Relaxed structures: Au8CuSn2

In Au8CuSn2, a fraction x of the Au atoms was replaced by Ag. Every composition used one cell of 11 atoms with 8 of these sites, and the atoms and the lattice relaxed.

Au8CuSn2 (C2/m), relaxed in r2SCAN:
{"group": "C2/m", "cell": {"a": 14.621, "b": 4.35, "c": 6.483, "beta": 90.55}, "sites": [["Au", "4i", 0.0239, 0.5, 0.2647], ["Au", "4i", 0.087, 0, 0.6291], ["Au", "4i", 0.1589, 0, 0.1985], ["Au", "4i", 0.1921, 0.5, 0.485], ["Cu", "2a", 0, 0, 0], ["Sn", "4i", 0.1538, 0.5, 0.9199]]}

Au8CuSn2 (C2/m), relaxed in PBEsol:
{"group": "C2/m", "cell": {"a": 14.475, "b": 4.325, "c": 6.405, "beta": 90.33}, "sites": [["Au", "4i", 0.0234, 0.5, 0.2669], ["Au", "4i", 0.0871, 0, 0.6272], ["Au", "4i", 0.1574, 0, 0.2019], ["Au", "4i", 0.1928, 0.5, 0.4824], ["Cu", "2a", 0, 0, 0], ["Sn", "4i", 0.155, 0.5, 0.9204]]}

Au8CuSn2 (C2/m), relaxed in HSEsol:
{"group": "C2/m", "cell": {"a": 14.42, "b": 4.34, "c": 6.366, "beta": 90.03}, "sites": [["Au", "4i", 0.024, 0.5, 0.2701], ["Au", "4i", 0.0876, 0, 0.6253], ["Au", "4i", 0.1593, 0, 0.1981], ["Au", "4i", 0.1933, 0.5, 0.4811], ["Cu", "2a", 0, 0, 0], ["Sn", "4i", 0.1533, 0.5, 0.9197]]}

Au8CuSn2 (C2/m), relaxed in HSE06:
{"group": "C2/m", "cell": {"a": 14.585, "b": 4.391, "c": 6.448, "beta": 90.09}, "sites": [["Au", "4i", 0.0239, 0.5, 0.271], ["Au", "4i", 0.0882, 0, 0.6263], ["Au", "4i", 0.1594, 0, 0.1986], ["Au", "4i", 0.1934, 0.5, 0.4817], ["Cu", "2a", 0, 0, 0], ["Sn", "4i", 0.1529, 0.5, 0.9205]]}

AgAu7CuSn2 (Cm), relaxed in PBEsol:
{"group": "Cm", "cell": {"a": 14.485, "b": 4.346, "c": 6.362, "beta": 90.49}, "sites": [["Ag", "2a", 0.0797, 0, 0.6019], ["Au", "2a", 0.0236, 0.5, 0.2827], ["Au", "2a", 0.161, 0, 0.1963], ["Au", "2a", 0.1941, 0.5, 0.4848], ["Au", "2a", 0.3073, 0, 0.5257], ["Au", "2a", 0.3451, 0.5, 0.7998], ["Au", "2a", 0.4066, 0.5, 0.3614], ["Au", "2a", 0.4784, 0, 0.7423], ["Cu", "2a", 0.0032, 0, 0.0027], ["Sn", "2a", 0.1545, 0.5, 0.9217], ["Sn", "2a", 0.3467, 0, 0.0807]]}

AgAu7CuSn2 (Cm), relaxed in HSEsol:
{"group": "Cm", "cell": {"a": 14.47, "b": 4.373, "c": 6.288, "beta": 90.25}, "sites": [["Ag", "2a", 0.0814, 0, 0.6017], ["Au", "2a", 0.0238, 0.5, 0.2829], ["Au", "2a", 0.163, 0, 0.1907], ["Au", "2a", 0.1948, 0.5, 0.4803], ["Au", "2a", 0.3064, 0, 0.5279], ["Au", "2a", 0.3425, 0.5, 0.8055], ["Au", "2a", 0.4066, 0.5, 0.3663], ["Au", "2a", 0.4775, 0, 0.7385], ["Cu", "2a", 0.0028, 0, 0.0032], ["Sn", "2a", 0.1525, 0.5, 0.9207], ["Sn", "2a", 0.3487, 0, 0.0822]]}

AgAu7CuSn2 (Cm), relaxed in HSE06:
{"group": "Cm", "cell": {"a": 14.713, "b": 4.432, "c": 6.332, "beta": 90.58}, "sites": [["Ag", "2a", 0.0818, 0, 0.6011], ["Au", "2a", 0.0237, 0.5, 0.2846], ["Au", "2a", 0.1637, 0, 0.1884], ["Au", "2a", 0.1952, 0.5, 0.4785], ["Au", "2a", 0.3062, 0, 0.5283], ["Au", "2a", 0.342, 0.5, 0.806], ["Au", "2a", 0.4062, 0.5, 0.3667], ["Au", "2a", 0.4774, 0, 0.739], ["Cu", "2a", 0.0025, 0, 0.0047], ["Sn", "2a", 0.152, 0.5, 0.9205], ["Sn", "2a", 0.3493, 0, 0.0822]]}

Ag5Au3CuSn2 (Cm), relaxed in PBEsol:
{"group": "Cm", "cell": {"a": 14.351, "b": 4.387, "c": 6.351, "beta": 90.41}, "sites": [["Ag", "2a", 0.0237, 0.5, 0.7011], ["Ag", "2a", 0.0717, 0, 0.4036], ["Ag", "2a", 0.1617, 0, 0.7854], ["Ag", "2a", 0.3092, 0, 0.4735], ["Ag", "2a", 0.3519, 0.5, 0.2218], ["Au", "2a", 0.195, 0.5, 0.5046], ["Au", "2a", 0.3988, 0.5, 0.6695], ["Au", "2a", 0.4779, 0, 0.2431], ["Cu", "2a", 0.0093, 0, 0.9998], ["Sn", "2a", 0.1559, 0.5, 0.0732], ["Sn", "2a", 0.345, 0, 0.9244]]}

Ag7AuCuSn2 (Cm), relaxed in PBEsol:
{"group": "Cm", "cell": {"a": 14.768, "b": 4.099, "c": 6.532, "beta": 106.33}, "sites": [["Ag", "2a", 0.0445, 0.5, 0.7276], ["Ag", "2a", 0.087, 0, 0.452], ["Ag", "2a", 0.1777, 0, 0.9049], ["Ag", "2a", 0.2752, 0, 0.3634], ["Ag", "2a", 0.3216, 0.5, 0.0966], ["Ag", "2a", 0.4128, 0.5, 0.5488], ["Ag", "2a", 0.4549, 0, 0.2699], ["Au", "2a", 0.2259, 0.5, 0.6341], ["Cu", "2a", 0.0011, 0, 0.0025], ["Sn", "2a", 0.1336, 0.5, 0.1798], ["Sn", "2a", 0.3658, 0, 0.8205]]}

Ag7AuCuSn2 (Cm), relaxed in HSEsol:
{"group": "Cm", "cell": {"a": 14.757, "b": 4.123, "c": 6.526, "beta": 106.38}, "sites": [["Ag", "2a", 0.0437, 0.5, 0.7293], ["Ag", "2a", 0.0873, 0, 0.4524], ["Ag", "2a", 0.1774, 0, 0.9058], ["Ag", "2a", 0.2759, 0, 0.3633], ["Ag", "2a", 0.3217, 0.5, 0.0946], ["Ag", "2a", 0.4125, 0.5, 0.5493], ["Ag", "2a", 0.4557, 0, 0.2683], ["Au", "2a", 0.2255, 0.5, 0.633], ["Cu", "2a", 0.0013, 0, 0.0033], ["Sn", "2a", 0.1351, 0.5, 0.1816], ["Sn", "2a", 0.3639, 0, 0.8191]]}

Ag7AuCuSn2 (Cm), relaxed in HSE06:
{"group": "Cm", "cell": {"a": 14.957, "b": 4.193, "c": 6.637, "beta": 106.71}, "sites": [["Ag", "2a", 0.0438, 0.5, 0.7288], ["Ag", "2a", 0.0875, 0, 0.4525], ["Ag", "2a", 0.1772, 0, 0.906], ["Ag", "2a", 0.2759, 0, 0.3632], ["Ag", "2a", 0.3215, 0.5, 0.094], ["Ag", "2a", 0.4126, 0.5, 0.5496], ["Ag", "2a", 0.4556, 0, 0.2683], ["Au", "2a", 0.2257, 0.5, 0.633], ["Cu", "2a", 0.0017, 0, 0.0033], ["Sn", "2a", 0.135, 0.5, 0.1823], ["Sn", "2a", 0.3636, 0, 0.8191]]}

Ag8CuSn2 (C2/m), relaxed in PBEsol:
{"group": "C2/m", "cell": {"a": 14.738, "b": 4.105, "c": 6.51, "beta": 105.95}, "sites": [["Ag", "4i", 0.045, 0.5, 0.7275], ["Ag", "4i", 0.0873, 0, 0.449], ["Ag", "4i", 0.1785, 0, 0.9023], ["Ag", "4i", 0.225, 0.5, 0.6333], ["Cu", "2a", 0, 0, 0], ["Sn", "4i", 0.1332, 0.5, 0.176]]}

Ag8CuSn2 (C2/m), relaxed in HSEsol:
{"group": "C2/m", "cell": {"a": 14.711, "b": 4.145, "c": 6.501, "beta": 106.03}, "sites": [["Ag", "4i", 0.044, 0.5, 0.7282], ["Ag", "4i", 0.0874, 0, 0.4476], ["Ag", "4i", 0.178, 0, 0.9031], ["Ag", "4i", 0.2242, 0.5, 0.6328], ["Cu", "2a", 0, 0, 0], ["Sn", "4i", 0.1345, 0.5, 0.1757]]}

Ag8CuSn2 (C2/m), relaxed in HSE06:
{"group": "C2/m", "cell": {"a": 14.936, "b": 4.21, "c": 6.605, "beta": 106.06}, "sites": [["Ag", "4i", 0.0441, 0.5, 0.7279], ["Ag", "4i", 0.0874, 0, 0.4472], ["Ag", "4i", 0.178, 0, 0.9029], ["Ag", "4i", 0.2243, 0.5, 0.6327], ["Cu", "2a", 0, 0, 0], ["Sn", "4i", 0.1342, 0.5, 0.175]]}
